Relaxed structures: MnAs

Films of MnAs with (100) faces were cut to different thicknesses. Each has the bulk's composition, and bare surfaces. The in-plane lattice was held at the bulk's, and all atoms relaxed.

The (100) surface of MnAs (Pnma), 5.4 Å film, spin-polarized, relaxed in PBEsol (Quantum ESPRESSO):
8
Lattice="3.3735 0 0 0 5.967 0 0 0 17.8076" pbc="T T F"
As 2.53 2.517 6.353
Mn 2.53 4.775 7.449
Mn 0.843 1.197 7.501
As 0.843 3.446 8.602
As 2.53 0.462 9.206
Mn 2.53 4.18 10.307
Mn 0.843 1.791 10.358
As 0.843 5.5 11.454

The (100) surface of MnAs (Pnma), 8.1 Å film, spin-polarized, relaxed in PBEsol (Quantum ESPRESSO):
12
Lattice="3.3735 0 0 0 5.967 0 0 0 20.5104" pbc="T T F"
As 2.53 2.531 6.224
Mn 2.53 4.761 7.41
Mn 0.843 1.259 7.457
As 0.843 3.474 8.57
As 2.53 0.475 9.144
Mn 2.53 4.125 10.222
Mn 0.843 1.842 10.288
As 0.843 5.492 11.367
As 2.53 2.493 11.941
Mn 0.843 1.206 13.1
Mn 2.53 4.707 13.053
As 0.843 3.436 14.287

The (100) surface of MnAs (Pnma), 10.8 Å film, spin-polarized, relaxed in PBEsol (Quantum ESPRESSO):
16
Lattice="3.3735 0 0 0 5.967 0 0 0 23.2131" pbc="T T F"
As 2.53 2.52 6.213
Mn 0.843 1.236 7.429
Mn 2.53 4.747 7.409
As 0.843 3.454 8.55
As 2.53 0.474 9.118
Mn 2.53 4.11 10.215
Mn 0.843 1.844 10.276
As 0.843 5.483 11.295
As 2.53 2.499 11.918
Mn 2.53 4.828 12.937
Mn 0.843 1.126 12.998
As 0.843 3.457 14.095
As 2.53 0.471 14.663
Mn 0.843 1.764 15.804
Mn 2.53 4.22 15.784
As 0.843 5.503 17
